Relaxed structures: V6GeSi

In V6GeSi, every Si atom was replaced by As or Sn. Each began in the structure of V6GeSi, and the atoms and the lattice relaxed within its symmetry.

V6GeSi (Pm-3), relaxed in PBEsol:
{"group": "Pm-3", "cell": {"a": 4.676}, "sites": [["Ge", "1a", 0, 0, 0], ["Si", "1b", 0.5, 0.5, 0.5], ["V", "6f", 0, 0.5, 0.2573]]}

V6GeSi (Pm-3), relaxed in r2SCAN:
{"group": "Pm-3", "cell": {"a": 4.705}, "sites": [["Ge", "1a", 0, 0, 0], ["Si", "1b", 0.5, 0.5, 0.5], ["V", "6f", 0, 0.5, 0.2564]]}

V6GeSn (Pm-3), relaxed in PBEsol:
{"group": "Pm-3", "cell": {"a": 4.805}, "sites": [["Ge", "1a", 0, 0, 0], ["Sn", "1b", 0.5, 0.5, 0.5], ["V", "6f", 0, 0.5, 0.2359]]}
